Cd5Hg3S4Se4 (R3m)

The starting structure is that of CdS (F-43m), with 3/8 of the Cd replaced by Hg and 1/2 of the S replaced by Se in one ordered arrangement.

Method
PBE: plane-wave DFT (Quantum ESPRESSO), gave the structure
PET-OMat-S: machine-learned potential, relaxed for itself
r2SCAN: meta-GGA DFT (VASP), relaxed for itself

Computing times, on virtual CPUs of a shared server
Method | k-points | One run
PBE (Quantum ESPRESSO) | 6×6×6 | 5.3 min on 16 CPUs
r2SCAN (VASP) | 6×6×6 | not given
PET-OMat-S | n/a | under 1 s on 1 CPU
One run is the wall time to compute the 16-atom cell from scratch, at fixed geometry with those k-points, plus any analysis of its bands, orbitals and charges, which differs between methods.

Spin-orbit coupling is left out of the properties listed below, though the crystal holds Hg. The formation energy's elemental references include the S8 molecule.

Structure
The crystal is trigonal (R3m). Its primitive cell in fractional coordinates:
a, b, c = 4.307, 4.307, 28.28 Å; α, β, γ = 94.37°, 94.37°, 60°
S 0.7824 0.7824 0.3471
S 0.5334 0.5334 0.6002
S 0.9064 0.9064 0.7193
S 0.2795 0.2795 0.8385
Se 0.0302 0.0302 0.0906
Se 0.4066 0.4066 0.2197
Se 0.1575 0.1575 0.4724
Se 0.6539 0.6539 0.9616
Cd 0.9985 0.9985 0.9954
Cd 0.3748 0.3748 0.1245
Cd 0.8759 0.8759 0.6277
Cd 0.249 0.249 0.747
Cd 0.6221 0.6221 0.8662
Hg 0.7518 0.7518 0.2553
Hg 0.1254 0.1254 0.3762
Hg 0.5027 0.5027 0.5082

Properties
Property | Method and value
Band gap (eV) | PBE gives 0.00, r2SCAN gives 0.15
Formation energy (eV/atom) | PBE gives −0.449, PET-OMat-S gives −0.451
Volume per atom (Å³) | PBE gives 28.28, PET-OMat-S gives 28.30, r2SCAN gives 27.42
Bulk modulus (GPa) | PET-OMat-S gives 47

It has no band gap in PBE.

Stability
At 0 K, PET-OMat-S finds no imaginary vibration in a supercell of 64 atoms.